Relaxed structures: LiSrBi

Films of LiSrBi with (100) faces were cut to different thicknesses. Each has the bulk's composition, and bare surfaces. The in-plane lattice was held at the bulk's, and all atoms relaxed.

LiSrBi (Pnma), relaxed in HSE06:
{"group": "Pnma", "cell": {"a": 8.18, "b": 4.907, "c": 8.631}, "sites": [["Bi", "4c", 0.2232, 0.75, 0.0943], ["Li", "4c", 0.1581, 0.25, 0.9252], ["Sr", "4c", 0.004, 0.25, 0.2932]]}

LiSrBi (Pnma), relaxed in r2SCAN+D4:
{"group": "Pnma", "cell": {"a": 8.167, "b": 4.901, "c": 8.62}, "sites": [["Bi", "4c", 0.2242, 0.75, 0.094], ["Li", "4c", 0.1582, 0.25, 0.9251], ["Sr", "4c", 0.0042, 0.25, 0.2926]]}

The (100) surface of LiSrBi (Pnma), 4.0 Å film, relaxed in HSE06:
6
Lattice="4.9066 0 0 0 8.6294 0 0 0 16.5981" pbc="T T F"
Sr 1.227 3.779 6.795
Li 3.68 7.847 7.878
Bi 3.68 2.06 8.018
Bi 1.227 6.57 8.58
Li 1.227 0.783 8.72
Sr 3.68 4.85 9.803

The (100) surface of LiSrBi (Pnma), 4.0 Å film, relaxed in PBEsol:
6
Lattice="4.8753 0 0 0 8.5443 0 0 0 16.5981" pbc="T T F"
Sr 1.219 3.748 6.801
Li 3.657 7.758 7.83
Bi 3.657 2.043 8.016
Bi 1.219 6.501 8.582
Li 1.219 0.786 8.768
Sr 3.657 4.797 9.797

The (100) surface of LiSrBi (Pnma), 4.0 Å film, relaxed in r2SCAN:
6
Lattice="4.9159 0 0 0 8.6493 0 0 0 16.5981" pbc="T T F"
Sr 1.229 3.778 6.798
Li 3.687 7.869 7.851
Bi 3.687 2.069 8.03
Bi 1.229 6.58 8.568
Li 1.229 0.78 8.747
Sr 3.687 4.871 9.8

The (100) surface of LiSrBi (Pnma), 4.0 Å film, relaxed in r2SCAN+D4:
6
Lattice="4.8999 0 0 0 8.6219 0 0 0 16.5981" pbc="T T F"
Sr 1.225 3.774 6.791
Li 3.675 7.84 7.849
Bi 3.675 2.061 8.022
Bi 1.225 6.561 8.576
Li 1.225 0.782 8.749
Sr 3.675 4.848 9.807

The (100) surface of LiSrBi (Pnma), 8.1 Å film, relaxed in HSE06:
12
Lattice="4.9066 0 0 0 8.6294 0 0 0 20.6388" pbc="T T F"
Li 3.68 0.225 5.362
Bi 1.227 8.212 6.38
Sr 3.68 6.705 8.017
Sr 1.227 2.089 8.437
Li 1.227 7.918 9.933
Bi 1.227 5.054 10.078
Bi 3.68 0.739 10.561
Li 3.68 3.603 10.706
Sr 3.68 6.404 12.202
Sr 1.227 2.39 12.622
Bi 3.68 3.897 14.259
Li 1.227 4.54 15.277

The (100) surface of LiSrBi (Pnma), 8.1 Å film, relaxed in PBEsol:
12
Lattice="4.8753 0 0 0 8.5443 0 0 0 20.6388" pbc="T T F"
Li 3.657 0.237 5.48
Bi 1.219 8.1 6.499
Sr 3.657 6.566 8.07
Sr 1.219 2.125 8.447
Li 1.219 7.857 9.863
Bi 1.219 5.02 10.127
Bi 3.657 0.748 10.511
Li 3.657 3.585 10.776
Sr 3.657 6.397 12.191
Sr 1.219 2.294 12.569
Bi 3.657 3.828 14.139
Li 1.219 4.509 15.158

The (100) surface of LiSrBi (Pnma), 8.1 Å film, relaxed in r2SCAN:
12
Lattice="4.9159 0 0 0 8.6493 0 0 0 20.6388" pbc="T T F"
Li 3.687 0.227 5.331
Bi 1.229 8.233 6.371
Sr 3.687 6.727 8.009
Sr 1.229 2.086 8.435
Li 1.229 7.935 9.958
Bi 1.229 5.064 10.079
Bi 3.687 0.74 10.56
Li 3.687 3.61 10.681
Sr 3.687 6.411 12.204
Sr 1.229 2.402 12.63
Bi 3.687 3.909 14.268
Li 1.229 4.552 15.308

The (100) surface of LiSrBi (Pnma), 8.1 Å film, relaxed in r2SCAN+D4:
12
Lattice="4.8999 0 0 0 8.6219 0 0 0 20.6388" pbc="T T F"
Li 3.675 0.221 5.325
Bi 1.225 8.206 6.381
Sr 3.675 6.694 8.015
Sr 1.225 2.091 8.434
Li 1.225 7.914 9.948
Bi 1.225 5.052 10.084
Bi 3.675 0.741 10.555
Li 3.675 3.603 10.691
Sr 3.675 6.402 12.205
Sr 1.225 2.383 12.624
Bi 3.675 3.895 14.258
Li 1.225 4.532 15.314

The (100) surface of LiSrBi (Pnma), 12.1 Å film, relaxed in HSE06:
18
Lattice="4.9066 0 0 0 8.6294 0 0 0 24.6795" pbc="T T F"
Li 3.68 8.62 5.221
Bi 1.227 8.052 6.283
Sr 3.68 6.657 8
Sr 1.227 2.05 8.214
Li 1.227 7.897 9.884
Bi 1.227 5.002 10.13
Bi 3.68 0.788 10.29
Li 3.68 3.629 10.406
Sr 3.68 6.568 12.259
Sr 1.227 2.062 12.42
Li 1.227 5.001 14.273
Bi 1.227 7.841 14.39
Bi 3.68 3.628 14.55
Li 3.68 0.733 14.795
Sr 3.68 6.579 16.465
Sr 1.227 1.973 16.679
Bi 3.68 0.578 18.397
Li 1.227 0.01 19.458

The (100) surface of LiSrBi (Pnma), 12.1 Å film, relaxed in PBEsol:
18
Lattice="4.8753 0 0 0 8.5443 0 0 0 24.6795" pbc="T T F"
Li 3.657 0.002 5.426
Bi 1.219 7.942 6.491
Sr 3.657 6.499 8.126
Sr 1.219 2.1 8.299
Li 1.219 7.834 9.821
Bi 3.657 0.792 10.285
Bi 1.219 4.969 10.258
Li 3.657 3.599 10.652
Sr 3.657 6.587 12.26
Sr 1.219 1.957 12.42
Li 1.219 4.945 14.028
Bi 3.657 3.575 14.422
Bi 1.219 7.753 14.394
Li 3.657 0.71 14.858
Sr 3.657 6.445 16.38
Sr 1.219 2.045 16.554
Bi 3.657 0.602 18.188
Li 1.219 8.542 19.253

The (100) surface of LiSrBi (Pnma), 12.1 Å film, relaxed in r2SCAN:
18
Lattice="4.9159 0 0 0 8.6493 0 0 0 24.6795" pbc="T T F"
Li 3.687 8.641 5.183
Bi 1.229 8.075 6.267
Sr 3.687 6.681 7.986
Sr 1.229 2.046 8.207
Li 1.229 7.912 9.899
Bi 1.229 5.013 10.12
Bi 3.687 0.787 10.289
Li 3.687 3.638 10.374
Sr 3.687 6.572 12.261
Sr 1.229 2.077 12.419
Li 1.229 5.011 14.305
Bi 1.229 7.862 14.391
Bi 3.687 3.636 14.559
Li 3.687 0.738 14.78
Sr 3.687 6.603 16.472
Sr 1.229 1.968 16.694
Bi 3.687 0.575 18.413
Li 1.229 0.008 19.497

The (100) surface of LiSrBi (Pnma), 16.2 Å film, relaxed in HSE06:
24
Lattice="4.9066 0 0 0 8.6294 0 0 0 28.7202" pbc="T T F"
Li 3.68 0.037 5.14
Bi 1.227 8.095 6.199
Sr 3.68 6.683 7.906
Sr 1.227 2.091 8.128
Li 1.227 7.928 9.755
Bi 1.227 5.046 10.029
Bi 3.68 0.805 10.204
Li 3.68 3.667 10.35
Sr 3.68 6.591 12.196
Sr 1.227 2.126 12.284
Bi 3.68 3.635 14.302
Li 1.227 5.073 14.307
Li 3.68 0.758 14.413
Bi 1.227 7.949 14.418
Sr 3.68 6.441 16.436
Sr 1.227 2.276 16.524
Li 1.227 7.982 18.37
Bi 1.227 5.12 18.516
Bi 3.68 0.731 18.691
Li 3.68 3.613 18.965
Sr 3.68 6.406 20.592
Sr 1.227 2.368 20.814
Bi 3.68 3.78 22.521
Li 1.227 4.351 23.58

The (100) surface of LiSrBi (Pnma), 16.2 Å film, relaxed in PBEsol:
24
Lattice="4.8753 0 0 0 8.5443 0 0 0 28.7202" pbc="T T F"
Li 3.657 0.02 5.467
Bi 1.219 7.983 6.537
Sr 3.657 6.504 8.158
Sr 1.219 2.186 8.316
Li 1.219 7.884 9.738
Bi 3.657 0.844 10.233
Bi 1.219 5.044 10.336
Li 3.657 3.659 10.872
Sr 3.657 6.731 12.283
Sr 1.219 1.888 12.393
Li 1.219 4.979 13.761
Bi 3.657 3.544 14.177
Bi 1.219 7.816 14.544
Li 3.657 0.707 14.96
Sr 3.657 6.16 16.327
Sr 1.219 2.459 16.437
Li 1.219 7.931 17.848
Bi 3.657 0.772 18.384
Bi 1.219 5.116 18.487
Li 3.657 3.612 18.982
Sr 3.657 6.459 20.405
Sr 1.219 2.232 20.563
Bi 3.657 3.711 22.183
Li 1.219 4.292 23.253

The (100) surface of LiSrBi (Pnma), 16.2 Å film, relaxed in r2SCAN:
24
Lattice="4.9159 0 0 0 8.6493 0 0 0 28.7202" pbc="T T F"
Li 3.687 0.035 5.102
Bi 1.229 8.116 6.186
Sr 3.687 6.701 7.889
Sr 1.229 2.093 8.116
Li 1.229 7.945 9.752
Bi 1.229 5.058 10.018
Bi 3.687 0.807 10.192
Li 3.687 3.677 10.32
Sr 3.687 6.606 12.191
Sr 1.229 2.134 12.279
Bi 3.687 3.642 14.309
Li 1.229 5.084 14.306
Li 3.687 0.759 14.414
Bi 1.229 7.967 14.412
Sr 3.687 6.458 16.442
Sr 1.229 2.281 16.529
Li 1.229 8.002 18.4
Bi 1.229 5.131 18.528
Bi 3.687 0.734 18.703
Li 3.687 3.62 18.969
Sr 3.687 6.418 20.604
Sr 1.229 2.376 20.831
Bi 3.687 3.791 22.534
Li 1.229 4.359 23.619

The (100) surface of LiSrBi (Pnma), 16.2 Å film, relaxed in r2SCAN+D4:
24
Lattice="4.8999 0 0 0 8.6219 0 0 0 28.7202" pbc="T T F"
Li 3.675 0.054 5.111
Bi 1.225 8.1 6.199
Sr 3.675 6.669 7.893
Sr 1.225 2.097 8.139
Li 1.225 7.918 9.772
Bi 1.225 5.041 10.043
Bi 3.675 0.799 10.209
Li 3.675 3.658 10.366
Sr 3.675 6.583 12.201
Sr 1.225 2.119 12.288
Bi 3.675 3.628 14.303
Li 1.225 5.065 14.302
Li 3.675 0.754 14.418
Bi 1.225 7.939 14.418
Sr 3.675 6.43 16.432
Sr 1.225 2.272 16.519
Li 1.225 7.969 18.354
Bi 1.225 5.11 18.511
Bi 3.675 0.73 18.677
Li 3.675 3.607 18.948
Sr 3.675 6.408 20.581
Sr 1.225 2.358 20.827
Bi 3.675 3.789 22.521
Li 1.225 4.365 23.609
